Relaxed structures: Hf3ZrC2Te2

In Hf3ZrC2Te2, every C atom was replaced by N, O or Si. Each began in the structure of Hf3ZrC2Te2, and the atoms and the lattice relaxed within its symmetry.

Hf3ZrC2Te2 (P3m1), relaxed in r2SCAN (our DFT code):
{"group": "P3m1", "cell": {"a": 3.531, "c": 13.134}, "sites": [["C", "1c", "2/3", "1/3", 0.4109], ["C", "1c", "2/3", "1/3", 0.9163], ["Hf", "1a", 0, 0, 0.0004], ["Hf", "1a", 0, 0, 0.3239], ["Hf", "1b", "1/3", "2/3", 0.4986], ["Te", "1a", 0, 0, 0.6593], ["Te", "1b", "1/3", "2/3", 0.1626], ["Zr", "1b", "1/3", "2/3", 0.8236]]}

Hf3ZrC2Te2 (P3m1), relaxed in PBEsol (our DFT code):
{"group": "P3m1", "cell": {"a": 3.486, "c": 13.077}, "sites": [["C", "1c", "2/3", "1/3", 0.4111], ["C", "1c", "2/3", "1/3", 0.9156], ["Hf", "1a", 0, 0, 0.0009], ["Hf", "1a", 0, 0, 0.3234], ["Hf", "1b", "1/3", "2/3", 0.4992], ["Te", "1a", 0, 0, 0.6597], ["Te", "1b", "1/3", "2/3", 0.1625], ["Zr", "1b", "1/3", "2/3", 0.8231]]}

Hf3ZrC2Te2 (P3m1), relaxed in MS-B86bl (VASP):
{"group": "P3m1", "cell": {"a": 3.504, "c": 13.145}, "sites": [["C", "1c", "2/3", "1/3", 0.4109], ["C", "1c", "2/3", "1/3", 0.9163], ["Hf", "1a", 0, 0, 0.001], ["Hf", "1a", 0, 0, 0.3236], ["Hf", "1b", "1/3", "2/3", 0.4987], ["Te", "1a", 0, 0, 0.659], ["Te", "1b", "1/3", "2/3", 0.1627], ["Zr", "1b", "1/3", "2/3", 0.8233]]}

Hf3ZrC2Te2 (P3m1), relaxed in HSE06 (our DFT code):
{"group": "P3m1", "cell": {"a": 3.514, "c": 13.141}, "sites": [["C", "1c", "2/3", "1/3", 0.4112], ["C", "1c", "2/3", "1/3", 0.9152], ["Hf", "1a", 0, 0, 0.0003], ["Hf", "1a", 0, 0, 0.3237], ["Hf", "1b", "1/3", "2/3", 0.4992], ["Te", "1a", 0, 0, 0.66], ["Te", "1b", "1/3", "2/3", 0.1624], ["Zr", "1b", "1/3", "2/3", 0.8235]]}

Hf3ZrN2Te2 (P3m1), relaxed in PBEsol (our DFT code):
{"group": "P3m1", "cell": {"a": 3.467, "c": 12.888}, "sites": [["Hf", "1a", 0, 0, 0.3268], ["Hf", "1a", 0, 0, 0.9967], ["Hf", "1b", "1/3", "2/3", 0.4959], ["N", "1c", "2/3", "1/3", 0.4112], ["N", "1c", "2/3", "1/3", 0.9165], ["Te", "1a", 0, 0, 0.6593], ["Te", "1b", "1/3", "2/3", 0.1625], ["Zr", "1b", "1/3", "2/3", 0.8266]]}

Hf3ZrN2Te2 (P3m1), relaxed in MS-B86bl (VASP):
{"group": "P3m1", "cell": {"a": 3.482, "c": 12.958}, "sites": [["Hf", "1a", 0, 0, 0.327], ["Hf", "1a", 0, 0, 0.9968], ["Hf", "1b", "1/3", "2/3", 0.4954], ["N", "1c", "2/3", "1/3", 0.4109], ["N", "1c", "2/3", "1/3", 0.9178], ["Te", "1a", 0, 0, 0.6584], ["Te", "1b", "1/3", "2/3", 0.1627], ["Zr", "1b", "1/3", "2/3", 0.8264]]}

Hf3ZrN2Te2 (P3m1), relaxed in HSE06 (our DFT code):
{"group": "P3m1", "cell": {"a": 3.496, "c": 12.908}, "sites": [["Hf", "1a", 0, 0, 0.3268], ["Hf", "1a", 0, 0, 0.9961], ["Hf", "1b", "1/3", "2/3", 0.4961], ["N", "1c", "2/3", "1/3", 0.4113], ["N", "1c", "2/3", "1/3", 0.9164], ["Te", "1a", 0, 0, 0.6595], ["Te", "1b", "1/3", "2/3", 0.1624], ["Zr", "1b", "1/3", "2/3", 0.8268]]}

Hf3ZrO2Te2 (P3m1), relaxed in PBEsol (our DFT code):
{"group": "P3m1", "cell": {"a": 3.495, "c": 12.948}, "sites": [["Hf", "1a", 0, 0, 0.3262], ["Hf", "1a", 0, 0, 0.9968], ["Hf", "1b", "1/3", "2/3", 0.4971], ["O", "1c", "2/3", "1/3", 0.4122], ["O", "1c", "2/3", "1/3", 0.9158], ["Te", "1a", 0, 0, 0.66], ["Te", "1b", "1/3", "2/3", 0.1614], ["Zr", "1b", "1/3", "2/3", 0.826]]}

Hf3ZrO2Te2 (P3m1), relaxed in MS-B86bl (VASP):
{"group": "P3m1", "cell": {"a": 3.512, "c": 13.026}, "sites": [["Hf", "1a", 0, 0, 0.3263], ["Hf", "1a", 0, 0, 0.9972], ["Hf", "1b", "1/3", "2/3", 0.4965], ["O", "1c", "2/3", "1/3", 0.4122], ["O", "1c", "2/3", "1/3", 0.9177], ["Te", "1a", 0, 0, 0.6588], ["Te", "1b", "1/3", "2/3", 0.1616], ["Zr", "1b", "1/3", "2/3", 0.8253]]}

Hf3ZrO2Te2 (P3m1), relaxed in HSE06 (our DFT code):
{"group": "P3m1", "cell": {"a": 3.525, "c": 12.984}, "sites": [["Hf", "1a", 0, 0, 0.3262], ["Hf", "1a", 0, 0, 0.9962], ["Hf", "1b", "1/3", "2/3", 0.4973], ["O", "1c", "2/3", "1/3", 0.4124], ["O", "1c", "2/3", "1/3", 0.9157], ["Te", "1a", 0, 0, 0.6603], ["Te", "1b", "1/3", "2/3", 0.161], ["Zr", "1b", "1/3", "2/3", 0.8262]]}

Hf3ZrSi2Te2 (P3m1), relaxed in PBEsol (our DFT code):
{"group": "P3m1", "cell": {"a": 3.852, "c": 13.094}, "sites": [["Hf", "1a", 0, 0, 0.0166], ["Hf", "1a", 0, 0, 0.3089], ["Hf", "1b", "1/3", "2/3", 0.514], ["Si", "1c", "2/3", "1/3", 0.4113], ["Si", "1c", "2/3", "1/3", 0.914], ["Te", "1a", 0, 0, 0.6596], ["Te", "1b", "1/3", "2/3", 0.1626], ["Zr", "1b", "1/3", "2/3", 0.8085]]}

Hf3ZrSi2Te2 (P3m1), relaxed in MS-B86bl (VASP):
{"group": "P3m1", "cell": {"a": 3.88, "c": 13.158}, "sites": [["Hf", "1a", 0, 0, 0.0166], ["Hf", "1a", 0, 0, 0.3093], ["Hf", "1b", "1/3", "2/3", 0.5131], ["Si", "1c", "2/3", "1/3", 0.4111], ["Si", "1c", "2/3", "1/3", 0.9147], ["Te", "1a", 0, 0, 0.6588], ["Te", "1b", "1/3", "2/3", 0.1628], ["Zr", "1b", "1/3", "2/3", 0.809]]}

Hf3ZrSi2Te2 (P3m1), relaxed in HSE06 (our DFT code):
{"group": "P3m1", "cell": {"a": 3.881, "c": 13.196}, "sites": [["Hf", "1a", 0, 0, 0.0154], ["Hf", "1a", 0, 0, 0.3095], ["Hf", "1b", "1/3", "2/3", 0.5137], ["Si", "1c", "2/3", "1/3", 0.4115], ["Si", "1c", "2/3", "1/3", 0.9135], ["Te", "1a", 0, 0, 0.66], ["Te", "1b", "1/3", "2/3", 0.1624], ["Zr", "1b", "1/3", "2/3", 0.8093]]}

Hf3ZrO2Te2 (P3m1), held on the lattice of Hf3ZrC2Te2, relaxed in r2SCAN (our DFT code):
{"group": "P3m1", "cell": {"a": 3.531, "c": 13.134}, "sites": [["Hf", "1a", 0, 0, 0.3266], ["Hf", "1a", 0, 0, 0.9962], ["Hf", "1b", "1/3", "2/3", 0.4962], ["O", "1c", "2/3", "1/3", 0.4123], ["O", "1c", "2/3", "1/3", 0.9173], ["Te", "1a", 0, 0, 0.6591], ["Te", "1b", "1/3", "2/3", 0.1613], ["Zr", "1b", "1/3", "2/3", 0.8265]]}

Hf3ZrO2Te2 (P3m1), held on the lattice of Hf3ZrC2Te2, relaxed in PBEsol (our DFT code):
{"group": "P3m1", "cell": {"a": 3.486, "c": 13.077}, "sites": [["Hf", "1a", 0, 0, 0.3261], ["Hf", "1a", 0, 0, 0.9969], ["Hf", "1b", "1/3", "2/3", 0.4972], ["O", "1c", "2/3", "1/3", 0.4123], ["O", "1c", "2/3", "1/3", 0.9157], ["Te", "1a", 0, 0, 0.6599], ["Te", "1b", "1/3", "2/3", 0.1615], ["Zr", "1b", "1/3", "2/3", 0.8258]]}

Hf3ZrO2Te2 (P3m1), held on the lattice of Hf3ZrC2Te2, relaxed in MS-B86bl (VASP):
{"group": "P3m1", "cell": {"a": 3.504, "c": 13.144}, "sites": [["Hf", "1a", 0, 0, 0.3262], ["Hf", "1a", 0, 0, 0.9973], ["Hf", "1b", "1/3", "2/3", 0.4965], ["O", "1c", "2/3", "1/3", 0.4124], ["O", "1c", "2/3", "1/3", 0.9177], ["Te", "1a", 0, 0, 0.6587], ["Te", "1b", "1/3", "2/3", 0.1616], ["Zr", "1b", "1/3", "2/3", 0.8251]]}

Hf3ZrO2Te2 (P3m1), held on the lattice of Hf3ZrC2Te2, relaxed in HSE06 (our DFT code):
{"group": "P3m1", "cell": {"a": 3.514, "c": 13.14}, "sites": [["Hf", "1a", 0, 0, 0.3261], ["Hf", "1a", 0, 0, 0.9964], ["Hf", "1b", "1/3", "2/3", 0.4974], ["O", "1c", "2/3", "1/3", 0.4126], ["O", "1c", "2/3", "1/3", 0.9157], ["Te", "1a", 0, 0, 0.6602], ["Te", "1b", "1/3", "2/3", 0.1611], ["Zr", "1b", "1/3", "2/3", 0.826]]}
